Relaxed structures: Y2O3

In Y2O3, a fraction x of the Y atoms was replaced by In. Every composition used one cell of 15 atoms with 6 of these sites, and the atoms and the lattice relaxed.

YInO3 (Cm), relaxed in PBEsol:
{"group": "Cm", "cell": {"a": 13.872, "b": 3.399, "c": 8.345, "beta": 99.28}, "sites": [["In", "2a", 0.0304, 0.5, 0.8231], ["In", "2a", 0.1875, 0, 0.1349], ["In", "2a", 0.3578, 0.5, 0.5048], ["O", "2a", 0.0543, 0, 0.6864], ["O", "2a", 0.1229, 0.5, 0.2798], ["O", "2a", 0.168, 0.5, 0.9724], ["O", "2a", 0.2208, 0.5, 0.6117], ["O", "2a", 0.2958, 0, 0.3586], ["O", "2a", 0.3199, 0, 0.0239], ["O", "2a", 0.3811, 0, 0.7027], ["O", "2a", 0.4721, 0.5, 0.3628], ["O", "2a", 0.4832, 0.5, 0.0017], ["Y", "2a", 0.1369, 0, 0.4871], ["Y", "2a", 0.3116, 0.5, 0.8581], ["Y", "2a", 0.4579, 0, 0.1919]]}

YIn5O9 (Cm), unstable to distortion according to a learned potential, relaxed in r2SCAN:
{"group": "Cm", "cell": {"a": 13.679, "b": 3.344, "c": 8.395, "beta": 101.98}, "sites": [["In", "2a", 0.0284, 0.5, 0.8191], ["In", "2a", 0.1324, 0, 0.4905], ["In", "2a", 0.3078, 0.5, 0.8576], ["In", "2a", 0.3656, 0.5, 0.5117], ["In", "2a", 0.4693, 0, 0.1826], ["O", "2a", 0.0062, 0, 0.0053], ["O", "2a", 0.0269, 0, 0.6578], ["O", "2a", 0.1262, 0.5, 0.2834], ["O", "2a", 0.1728, 0.5, 0.9559], ["O", "2a", 0.2099, 0.5, 0.616], ["O", "2a", 0.2943, 0, 0.383], ["O", "2a", 0.329, 0, 0.0312], ["O", "2a", 0.3724, 0, 0.7268], ["O", "2a", 0.4699, 0.5, 0.3412], ["Y", "2a", 0.1888, 0, 0.1379]]}
